Relaxed structures: La2SiO5

In La2SiO5, one La atom in 8 (8-fold site) was replaced by Ca, Sc or Lu. All runs used one cell of 32 atoms, in which the atoms and the lattice relaxed.

La2SiO5 (P21/c), relaxed in r2SCAN+rVV10:
{"group": "P2_1/c", "cell": {"a": 9.297, "b": 7.461, "c": 7.029, "beta": 108.55}, "sites": [["La", "4e", 0.0133, 0.1238, 0.2349], ["La", "4e", 0.3894, 0.1529, 0.0939], ["O", "4e", 0.1139, 0.1264, 0.9548], ["O", "4e", 0.1193, 0.6334, 0.9938], ["O", "4e", 0.2947, 0.0683, 0.3674], ["O", "4e", 0.3628, 0.0371, 0.7494], ["O", "4e", 0.4065, 0.7489, 0.5572], ["Si", "4e", 0.2985, 0.5799, 0.0427]]}

Ca substituting for La (8-fold site) in La2SiO5 (P21/c), 1 in 8, spin-polarized, relaxed in HSE06:
32
Lattice="2.2488 -0.0091 -6.5626 0.0283 -7.828 -0.0009 -9.1658 0.0331 0.039" pbc="T T T"
O 1.134 -2.947 -6.548
O -3.213 -5.641 -6.293
Si -4.225 -4.399 -6.276
O 1.176 -6.786 -6.237
La -3.567 -1.321 -5.839
O -0.655 -4.564 -5.69
La 1.667 -0.939 -5.148
O -1.632 -7.517 -4.955
La 1.608 -4.968 -4.848
O -4.036 -3.627 -4.846
O -5.297 -0.831 -4.053
La -2.251 -5.151 -3.906
O -6.846 -2.862 -3.616
O -2.592 -1.667 -3.506
Si -1.517 -0.488 -3.525
O -6.887 -6.81 -3.327
O 0.01 -1.023 -3.248
O -4.259 -6.285 -3.088
Si -5.397 -7.411 -2.986
O 0.135 -4.821 -2.96
Ca -4.541 -2.544 -2.504
O -1.675 -7.136 -2.392
O -2.862 -4.2 -1.68
La -8.516 -2.843 -1.662
La -8.599 -6.755 -1.49
O -5.293 -0.247 -1.502
O -6.245 -3.226 -0.85
La -3.392 -6.543 -0.664
Si -2.672 -3.391 -0.267
O -8.111 -0.925 -0.278
O -3.65 -2.13 -0.213
O -8.019 -4.866 0.007

Ca substituting for La (8-fold site) in La2SiO5 (P21/c), 1 in 8, spin-polarized, relaxed in PBEsol:
32
Lattice="2.2395 -0.0075 -6.5215 -0.0084 -7.7009 -0.0114 -9.1802 -0.0104 0.0206" pbc="T T T"
Si -4.273 -4.383 -6.261
O 1.132 -6.713 -6.194
O -3.262 -5.637 -6.21
La -3.561 -1.304 -5.861
O -0.702 -4.464 -5.645
La -7.404 -1.016 -5.004
O -1.722 -7.399 -4.918
La 1.582 -4.825 -4.793
O -4.128 -3.569 -4.839
O -5.155 -0.692 -4.107
La -2.293 -5.047 -3.868
O -7.005 -2.897 -3.632
O -2.554 -1.795 -3.533
Si -1.543 -0.543 -3.504
O -6.949 -6.719 -3.31
O 0.018 -0.988 -3.214
Si -5.415 -7.229 -2.984
O -4.344 -6.024 -2.984
O 0.001 -4.835 -2.93
Ca -4.673 -2.561 -2.623
O -1.804 -7.088 -2.357
O -2.901 -4.137 -1.679
La -8.485 -2.885 -1.746
La 0.474 -6.722 -1.533
O -5.278 -0.282 -1.526
O -6.204 -3.238 -0.896
La -3.412 -6.465 -0.628
Si -2.677 -3.3 -0.286
O -8.08 -0.999 -0.311
O -3.64 -2.013 -0.236
O -8.06 -4.845 -0.057
O -1.105 -2.88 -0.007

Ca substituting for La (8-fold site) in La2SiO5 (P21/c), 1 in 8, spin-polarized, relaxed in r2SCAN:
32
Lattice="2.2653 0.02 -6.5657 -0.0052 -7.7464 0.0222 -9.221 -0.0067 0.043" pbc="T T T"
Si -4.275 -4.37 -6.267
O 1.143 -6.648 -6.208
O -3.298 -5.645 -6.24
La -3.555 -1.287 -5.858
O -0.728 -4.419 -5.668
La -7.447 -0.996 -5.052
O -1.691 -7.4 -4.852
La 1.585 -4.823 -4.815
O -4.105 -3.574 -4.847
O -5.215 -0.751 -4.086
La -2.283 -5.058 -3.854
O -6.996 -2.961 -3.669
O -2.529 -1.758 -3.521
Si -1.514 -0.521 -3.488
O -6.941 -6.74 -3.332
O 0.047 -0.984 -3.246
Si -5.438 -7.296 -2.972
O -4.325 -6.141 -2.993
O 0.028 -4.853 -2.935
Ca -4.632 -2.56 -2.585
O -1.747 -7.151 -2.269
O -2.945 -4.141 -1.655
La -8.55 -2.893 -1.704
La -8.637 -6.744 -1.495
O -5.369 -0.263 -1.53
O -6.243 -3.259 -0.86
La -3.479 -6.483 -0.616
Si -2.712 -3.303 -0.267
O -8.153 -0.983 -0.274
O -3.632 -1.992 -0.235
O -8.091 -4.846 0.002
O -1.133 -2.913 -0.008

Ca substituting for La (8-fold site) in La2SiO5 (P21/c), 1 in 8, spin-polarized, relaxed in r2SCAN+rVV10:
32
Lattice="2.2392 0.0083 -6.5893 0.0247 -7.68 0.0185 -9.1446 0.0283 0.0328" pbc="T T T"
O 1.15 -6.597 -6.252
O -3.267 -5.646 -6.268
Si -4.21 -4.347 -6.289
La -3.549 -1.25 -5.87
O -0.717 -4.38 -5.694
La 1.631 -0.923 -5.17
O -1.599 -7.35 -4.903
La 1.597 -4.797 -4.854
O -4.043 -3.551 -4.871
O -5.267 -0.804 -4.092
La -2.235 -5.008 -3.877
O -6.809 -2.79 -3.667
O -2.561 -1.709 -3.536
Si -1.509 -0.506 -3.511
O -6.897 -6.656 -3.357
O 0.031 -1.013 -3.237
O -4.271 -6.13 -3.073
Si -5.414 -7.25 -2.991
O 0.085 -4.749 -2.956
Ca -4.572 -2.534 -2.565
O -1.702 -7.041 -2.333
O -2.912 -4.105 -1.662
La -8.435 -2.807 -1.682
La -8.568 -6.639 -1.491
O -5.352 -0.269 -1.544
O -6.136 -3.223 -0.854
La -3.394 -6.455 -0.631
Si -2.674 -3.266 -0.276
O -8.076 -0.921 -0.258
O -3.556 -1.927 -0.236
O -8.009 -4.767 -0.003
O -1.091 -2.893 -0.014

Sc substituting for La (8-fold site) in La2SiO5 (P21/c), 1 in 8, relaxed in HSE06 (doubtful: the result may have an error that comes from the set-up or the analysis):
32
Lattice="2.2145 0.0046 -6.5609 0.0086 -7.6451 0.0083 -9.0666 0.0107 0.0239" pbc="T T T"
O -1.147 -1.753 -6.459
O -3.266 -5.674 -6.253
Si -4.147 -4.34 -6.308
O 1.138 -6.662 -6.189
La -3.494 -1.241 -5.898
O -0.744 -4.395 -5.771
La 1.668 -1.023 -5.13
O -4.038 -3.535 -4.868
O -1.719 -7.263 -4.821
La 1.566 -4.79 -4.829
O -5.126 -0.734 -4.191
La -2.256 -4.981 -3.834
O -6.623 -2.88 -3.544
O -2.717 -1.651 -3.476
Si -1.587 -0.514 -3.468
O -6.83 -6.699 -3.29
O -0.061 -1.069 -3.255
Si -5.318 -7.25 -3.017
O 0.006 -4.745 -2.988
O -4.251 -6.072 -2.914
Sc -4.739 -2.467 -2.805
O -1.727 -7.017 -2.286
O -3.15 -3.748 -1.749
La -8.294 -2.834 -1.746
O -5.162 -0.569 -1.704
La 0.513 -6.662 -1.511
O -5.95 -3.211 -0.87
La -3.334 -6.502 -0.545
Si -2.693 -3.164 -0.286
O -7.969 -0.955 -0.318
O -7.914 -4.732 -0.077
O -1.064 -2.956 -0.083

Sc substituting for La (8-fold site) in La2SiO5 (P21/c), 1 in 8, relaxed in PBEsol (doubtful: the result may have an error that comes from the set-up or the analysis):
32
Lattice="2.1948 -0.0009 -6.5428 0.0115 -7.5637 0.003 -9.0374 0.0141 0.0064" pbc="T T T"
O -1.133 -1.681 -6.459
Si -4.143 -4.312 -6.308
O 1.122 -6.592 -6.189
O -3.279 -5.668 -6.249
La -3.494 -1.213 -5.896
O -0.767 -4.342 -5.737
La 1.652 -1.013 -5.11
O -4.04 -3.494 -4.867
O -1.719 -7.174 -4.818
La 1.547 -4.738 -4.829
O -5.113 -0.739 -4.201
La -2.25 -4.91 -3.823
O -6.614 -2.856 -3.555
O -2.712 -1.677 -3.479
Si -1.587 -0.522 -3.462
O -6.831 -6.623 -3.321
O -0.047 -1.065 -3.24
Si -5.307 -7.163 -3.031
O 0.004 -4.696 -2.979
O -4.245 -5.971 -2.92
Sc -4.737 -2.46 -2.807
O -1.733 -6.938 -2.28
La -8.259 -2.804 -1.753
O -3.14 -3.733 -1.746
O -5.151 -0.572 -1.708
La 0.506 -6.594 -1.521
O -5.906 -3.176 -0.898
La -3.322 -6.435 -0.555
Si -2.681 -3.114 -0.291
O -7.936 -0.941 -0.325
O -7.903 -4.683 -0.103
O -1.041 -2.922 -0.083

Sc substituting for La (8-fold site) in La2SiO5 (P21/c), 1 in 8, relaxed in r2SCAN (doubtful: the result may have an error that comes from the set-up or the analysis):
32
Lattice="2.2099 -0.0067 -6.5947 0.0146 -7.6078 -0.0027 -9.0749 0.0178 0.0148" pbc="T T T"
O -1.13 -1.712 -6.526
Si -4.149 -4.342 -6.365
O -3.299 -5.7 -6.318
O 1.135 -6.627 -6.235
La -3.501 -1.224 -5.935
O -0.771 -4.353 -5.789
La 1.654 -1.022 -5.155
La 1.576 -4.767 -4.864
O -4.043 -3.533 -4.927
O -1.718 -7.23 -4.841
O -5.124 -0.723 -4.224
La -2.258 -4.936 -3.853
O -6.622 -2.865 -3.571
O -2.712 -1.682 -3.498
Si -1.594 -0.526 -3.48
O -6.841 -6.667 -3.335
O -0.061 -1.075 -3.274
Si -5.323 -7.208 -3.058
O 0.008 -4.726 -3.006
O -4.267 -6.019 -2.946
Sc -4.748 -2.462 -2.806
O -1.736 -7.004 -2.299
La -8.298 -2.816 -1.764
O -3.145 -3.749 -1.744
O -5.179 -0.569 -1.733
La 0.522 -6.632 -1.532
O -5.927 -3.207 -0.898
La -3.336 -6.466 -0.562
Si -2.692 -3.134 -0.292
O -7.97 -0.946 -0.32
O -7.921 -4.698 -0.097
O -1.06 -2.943 -0.092

Sc substituting for La (8-fold site) in La2SiO5 (P21/c), 1 in 8, relaxed in r2SCAN+rVV10 (doubtful: the result may have an error that comes from the set-up or the analysis):
32
Lattice="2.1986 -0.0109 -6.591 0.0148 -7.5367 -0.0075 -9.0543 0.0179 0.0061" pbc="T T T"
O -1.113 -1.656 -6.542
Si -4.148 -4.323 -6.37
O -3.322 -5.696 -6.325
O 1.121 -6.564 -6.244
La -3.499 -1.2 -5.941
O -0.793 -4.295 -5.779
La 1.647 -1.014 -5.149
La 1.565 -4.722 -4.867
O -4.049 -3.509 -4.936
O -1.713 -7.157 -4.837
O -5.104 -0.715 -4.23
La -2.254 -4.873 -3.848
O -6.609 -2.843 -3.576
O -2.694 -1.706 -3.512
Si -1.591 -0.535 -3.481
O -6.838 -6.607 -3.352
O -0.055 -1.071 -3.273
Si -5.315 -7.133 -3.069
O 0.002 -4.681 -3.007
O -4.274 -5.933 -2.949
Sc -4.738 -2.457 -2.813
O -1.746 -6.952 -2.299
La -8.269 -2.791 -1.769
O -3.138 -3.722 -1.737
O -5.171 -0.57 -1.743
La 0.515 -6.572 -1.539
O -5.897 -3.191 -0.908
La -3.331 -6.408 -0.569
Si -2.684 -3.088 -0.295
O -7.943 -0.937 -0.319
O -7.911 -4.657 -0.108
O -1.052 -2.915 -0.097

Lu substituting for La (8-fold site) in La2SiO5 (P21/c), 1 in 8, relaxed in HSE06:
32
Lattice="2.2347 0.0014 -6.5301 -0.0059 -7.7138 -0.0004 -9.1655 -0.0073 0.0186" pbc="T T T"
O 1.125 -6.712 -6.193
O -3.279 -5.664 -6.187
Si -4.234 -4.379 -6.242
La -3.565 -1.266 -5.87
O -0.731 -4.431 -5.704
La -7.403 -1.005 -5.028
O -1.727 -7.458 -4.9
La 1.574 -4.81 -4.785
O -4.099 -3.559 -4.819
O -5.147 -0.711 -4.11
La -2.267 -5.08 -3.86
O -6.807 -2.888 -3.537
Si -1.573 -0.547 -3.48
O -2.668 -1.718 -3.44
O -6.926 -6.739 -3.309
O -0.039 -1.058 -3.237
Si -5.409 -7.253 -2.996
O 0.008 -4.81 -2.951
O -4.337 -6.077 -2.946
Lu -4.704 -2.497 -2.618
O -1.771 -7.081 -2.355
O -2.997 -4.065 -1.735
La -8.424 -2.881 -1.745
O -5.283 -0.404 -1.613
La 0.476 -6.721 -1.5
O -6.102 -3.265 -0.868
La -3.379 -6.493 -0.604
Si -2.699 -3.282 -0.325
O -3.643 -1.99 -0.33
O -8.048 -0.982 -0.3
O -8.013 -4.805 -0.039
O -1.134 -2.886 -0.035

Lu substituting for La (8-fold site) in La2SiO5 (P21/c), 1 in 8, relaxed in PBEsol:
32
Lattice="2.2125 0.0047 -6.52 -0.006 -7.6149 0.0035 -9.1271 -0.0073 0.0007" pbc="T T T"
O 1.104 -6.626 -6.189
O -3.293 -5.651 -6.171
Si -4.226 -4.339 -6.241
La -3.554 -1.228 -5.877
O -0.759 -4.364 -5.688
La -7.386 -0.99 -5.037
O -1.718 -7.336 -4.883
La 1.546 -4.743 -4.793
O -4.104 -3.507 -4.814
O -5.129 -0.709 -4.137
La -2.263 -4.997 -3.847
O -6.775 -2.86 -3.546
O -2.665 -1.734 -3.451
Si -1.57 -0.55 -3.473
O -6.926 -6.645 -3.336
O -0.024 -1.051 -3.22
Si -5.399 -7.151 -3.008
O -4.33 -5.962 -2.938
O -0.005 -4.744 -2.948
Lu -4.705 -2.486 -2.654
O -1.778 -6.985 -2.333
O -3.018 -3.995 -1.734
La -8.375 -2.849 -1.747
O -5.276 -0.425 -1.635
La 0.47 -6.64 -1.508
O -6.038 -3.229 -0.884
La -3.369 -6.429 -0.601
Si -2.689 -3.21 -0.323
O -3.584 -1.873 -0.3
O -8.008 -0.969 -0.311
O -7.995 -4.749 -0.067
O -1.1 -2.858 -0.036

Lu substituting for La (8-fold site) in La2SiO5 (P21/c), 1 in 8, relaxed in r2SCAN:
32
Lattice="2.2247 0.0018 -6.5686 -0.0034 -7.6529 0.001 -9.1653 -0.0043 0.0049" pbc="T T T"
Si -4.234 -4.363 -6.296
O 1.113 -6.655 -6.232
O -3.318 -5.679 -6.228
La -3.563 -1.231 -5.918
O -0.769 -4.367 -5.737
La -7.426 -0.995 -5.077
O -1.72 -7.376 -4.897
O -4.116 -3.537 -4.872
La 1.567 -4.767 -4.827
O -5.145 -0.696 -4.164
La -2.275 -5.016 -3.873
O -6.789 -2.869 -3.567
O -2.67 -1.734 -3.472
Si -1.58 -0.553 -3.492
O -6.937 -6.684 -3.35
O -0.041 -1.06 -3.252
Si -5.416 -7.192 -3.034
O -4.356 -6.004 -2.959
O -0.004 -4.77 -2.973
Lu -4.722 -2.495 -2.671
O -1.785 -7.042 -2.349
La -8.413 -2.861 -1.761
O -3.031 -3.995 -1.733
O -5.3 -0.431 -1.666
La 0.484 -6.673 -1.518
O -6.05 -3.259 -0.885
La -3.383 -6.464 -0.603
Si -2.703 -3.221 -0.322
O -3.579 -1.879 -0.285
O -8.042 -0.974 -0.311
O -8.011 -4.762 -0.065
O -1.117 -2.881 -0.047

Lu substituting for La (8-fold site) in La2SiO5 (P21/c), 1 in 8, relaxed in r2SCAN+rVV10:
32
Lattice="2.2065 -0.0012 -6.5803 0.0013 -7.542 -0.001 -9.146 0.0015 -0.0141" pbc="T T T"
O 1.093 -6.566 -6.255
Si -4.233 -4.326 -6.33
O -3.348 -5.662 -6.249
La -3.559 -1.185 -5.95
O -0.799 -4.285 -5.746
La -7.429 -0.982 -5.112
O -1.717 -7.227 -4.881
La 1.543 -4.706 -4.85
O -4.134 -3.493 -4.909
O -5.134 -0.671 -4.208
La -2.275 -4.915 -3.875
O -6.776 -2.838 -3.597
O -2.664 -1.749 -3.52
Si -1.586 -0.558 -3.503
O -6.934 -6.588 -3.371
O -0.044 -1.055 -3.26
Si -5.405 -7.079 -3.06
O -4.371 -5.87 -2.962
O -0.022 -4.698 -2.987
Lu -4.735 -2.501 -2.744
O -1.803 -6.959 -2.343
La -8.379 -2.82 -1.778
O -3.054 -3.885 -1.722
O -5.276 -0.458 -1.71
La 0.473 -6.585 -1.536
O -5.997 -3.225 -0.903
La -3.375 -6.393 -0.602
Si -2.693 -3.132 -0.31
O -8.016 -0.955 -0.327
O -3.483 -1.742 -0.189
O -7.995 -4.698 -0.097
O -1.087 -2.86 -0.059
